Relaxed structures: Co2MnGa

A uniaxial stress strained Co2MnGa along [111]. Positive strain is tensile. The atoms and the rest of the lattice relaxed, so that the only stress is the imposed one.

Co2MnGa (Fm-3m), spin-polarized, relaxed in MS-PBEl (VASP):
{"group": "Fm-3m", "cell": {"a": 5.667}, "sites": [["Co", "8c", 0.25, 0.25, 0.25], ["Ga", "4b", 0, 0, 0.5], ["Mn", "4a", 0, 0, 0]]}

Co2MnGa (Fm-3m), spin-polarized, relaxed in HISS (our DFT code) (doubtful):
{"group": "Fm-3m", "cell": {"a": 6.058}, "sites": [["Co", "8c", 0.25, 0.25, 0.25], ["Ga", "4b", 0, 0, 0.5], ["Mn", "4a", 0, 0, 0]]}

Co2MnGa (Fm-3m), +1.5% uniaxial strain along [111], spin-polarized, relaxed in r2SCAN (our DFT code):
{"group": "R-3m", "cell": {"a": 4.004, "c": 9.979}, "sites": [["Co", "6c", 0, 0, 0.2499], ["Ga", "3b", 0, 0, 0.5], ["Mn", "3a", 0, 0, 0]]}

Co2MnGa (Fm-3m), +1.5% uniaxial strain along [111], spin-polarized, relaxed in PBEsol (our DFT code):
{"group": "R-3m", "cell": {"a": 3.971, "c": 9.903}, "sites": [["Co", "6c", 0, 0, 0.2501], ["Ga", "3b", 0, 0, 0.5], ["Mn", "3a", 0, 0, 0]]}

Co2MnGa (Fm-3m), +1.5% uniaxial strain along [111], spin-polarized, relaxed in LDA (VASP):
{"group": "R-3m", "cell": {"a": 3.928, "c": 9.798}, "sites": [["Co", "6c", 0, 0, 0.2502], ["Ga", "3b", 0, 0, 0.5], ["Mn", "3a", 0, 0, 0]]}

Co2MnGa (Fm-3m), +1.5% uniaxial strain along [111], spin-polarized, relaxed in MS-PBEl (VASP):
{"group": "R-3m", "cell": {"a": 3.996, "c": 9.962}, "sites": [["Co", "6c", 0, 0, 0.2501], ["Ga", "3b", 0, 0, 0.5], ["Mn", "3a", 0, 0, 0]]}

Co2MnGa (Fm-3m), +1.5% uniaxial strain along [111], spin-polarized, relaxed in HSE06 (our DFT code) (doubtful):
{"group": "R-3m", "cell": {"a": 4.238, "c": 10.555}, "sites": [["Co", "6c", 0, 0, 0.2496], ["Ga", "3b", 0, 0, 0.5], ["Mn", "3a", 0, 0, 0]]}

Co2MnGa (Fm-3m), +3% uniaxial strain along [111], spin-polarized, relaxed in r2SCAN (our DFT code):
{"group": "R-3m", "cell": {"a": 3.994, "c": 10.127}, "sites": [["Co", "6c", 0, 0, 0.2498], ["Ga", "3b", 0, 0, 0.5], ["Mn", "3a", 0, 0, 0]]}

Co2MnGa (Fm-3m), +3% uniaxial strain along [111], spin-polarized, relaxed in PBEsol (our DFT code):
{"group": "R-3m", "cell": {"a": 3.959, "c": 10.05}, "sites": [["Co", "6c", 0, 0, 0.2503], ["Ga", "3b", 0, 0, 0.5], ["Mn", "3a", 0, 0, 0]]}

Co2MnGa (Fm-3m), +3% uniaxial strain along [111], spin-polarized, relaxed in LDA (VASP):
{"group": "R-3m", "cell": {"a": 3.915, "c": 9.943}, "sites": [["Co", "6c", 0, 0, 0.2504], ["Ga", "3b", 0, 0, 0.5], ["Mn", "3a", 0, 0, 0]]}

Co2MnGa (Fm-3m), +3% uniaxial strain along [111], spin-polarized, relaxed in MS-PBEl (VASP):
{"group": "R-3m", "cell": {"a": 3.986, "c": 10.109}, "sites": [["Co", "6c", 0, 0, 0.2501], ["Ga", "3b", 0, 0, 0.5], ["Mn", "3a", 0, 0, 0]]}

Co2MnGa (Fm-3m), +3% uniaxial strain along [111], spin-polarized, relaxed in HSE06 (our DFT code) (doubtful):
{"group": "R-3m", "cell": {"a": 4.231, "c": 10.711}, "sites": [["Co", "6c", 0, 0, 0.2491], ["Ga", "3b", 0, 0, 0.5], ["Mn", "3a", 0, 0, 0]]}

Co2MnGa (Fm-3m), +4.5% uniaxial strain along [111], spin-polarized, relaxed in r2SCAN (our DFT code):
{"group": "R-3m", "cell": {"a": 3.985, "c": 10.274}, "sites": [["Co", "6c", 0, 0, 0.2497], ["Ga", "3b", 0, 0, 0.5], ["Mn", "3a", 0, 0, 0]]}

Co2MnGa (Fm-3m), +4.5% uniaxial strain along [111], spin-polarized, relaxed in PBEsol (our DFT code):
{"group": "R-3m", "cell": {"a": 3.948, "c": 10.196}, "sites": [["Co", "6c", 0, 0, 0.2504], ["Ga", "3b", 0, 0, 0.5], ["Mn", "3a", 0, 0, 0]]}

Co2MnGa (Fm-3m), +4.5% uniaxial strain along [111], spin-polarized, relaxed in LDA (VASP):
{"group": "R-3m", "cell": {"a": 3.902, "c": 10.087}, "sites": [["Co", "6c", 0, 0, 0.2506], ["Ga", "3b", 0, 0, 0.5], ["Mn", "3a", 0, 0, 0]]}

Co2MnGa (Fm-3m), +4.5% uniaxial strain along [111], spin-polarized, relaxed in MS-PBEl (VASP):
{"group": "R-3m", "cell": {"a": 3.976, "c": 10.256}, "sites": [["Co", "6c", 0, 0, 0.2501], ["Ga", "3b", 0, 0, 0.5], ["Mn", "3a", 0, 0, 0]]}

Co2MnGa (Fm-3m), +4.5% uniaxial strain along [111], spin-polarized, relaxed in HISS (our DFT code) (doubtful):
{"group": "R-3m", "cell": {"a": 4.26, "c": 10.965}, "sites": [["Co", "6c", 0, 0, 0.2477], ["Ga", "3b", 0, 0, 0.5], ["Mn", "3a", 0, 0, 0]]}

Co2MnGa (Fm-3m), +4.5% uniaxial strain along [111], spin-polarized, relaxed in HSE06 (our DFT code) (doubtful):
{"group": "R-3m", "cell": {"a": 4.223, "c": 10.867}, "sites": [["Co", "6c", 0, 0, 0.2485], ["Ga", "3b", 0, 0, 0.5], ["Mn", "3a", 0, 0, 0]]}

Co2MnGa (Fm-3m), +4.5% uniaxial strain along [111], other dimensions held, spin-polarized, relaxed in r2SCAN (our DFT code):
{"group": "R-3m", "cell": {"a": 4.014, "c": 10.274}, "sites": [["Co", "6c", 0, 0, 0.2496], ["Ga", "3b", 0, 0, 0.5], ["Mn", "3a", 0, 0, 0]]}

Co2MnGa (Fm-3m), +4.5% uniaxial strain along [111], other dimensions held, spin-polarized, relaxed in PBEsol (our DFT code):
{"group": "R-3m", "cell": {"a": 3.983, "c": 10.196}, "sites": [["Co", "6c", 0, 0, 0.2504], ["Ga", "3b", 0, 0, 0.5], ["Mn", "3a", 0, 0, 0]]}

Co2MnGa (Fm-3m), +4.5% uniaxial strain along [111], other dimensions held, spin-polarized, relaxed in LDA (VASP):
{"group": "R-3m", "cell": {"a": 3.941, "c": 10.087}, "sites": [["Co", "6c", 0, 0, 0.2505], ["Ga", "3b", 0, 0, 0.5], ["Mn", "3a", 0, 0, 0]]}

Co2MnGa (Fm-3m), +4.5% uniaxial strain along [111], other dimensions held, spin-polarized, relaxed in MS-PBEl (VASP):
{"group": "R-3m", "cell": {"a": 4.007, "c": 10.256}, "sites": [["Co", "6c", 0, 0, 0.25], ["Ga", "3b", 0, 0, 0.5], ["Mn", "3a", 0, 0, 0]]}

Co2MnGa (Fm-3m), +4.5% uniaxial strain along [111], other dimensions held, spin-polarized, relaxed in HSE06 (our DFT code) (doubtful):
{"group": "R-3m", "cell": {"a": 4.245, "c": 10.867}, "sites": [["Co", "6c", 0, 0, 0.2486], ["Ga", "3b", 0, 0, 0.5], ["Mn", "3a", 0, 0, 0]]}
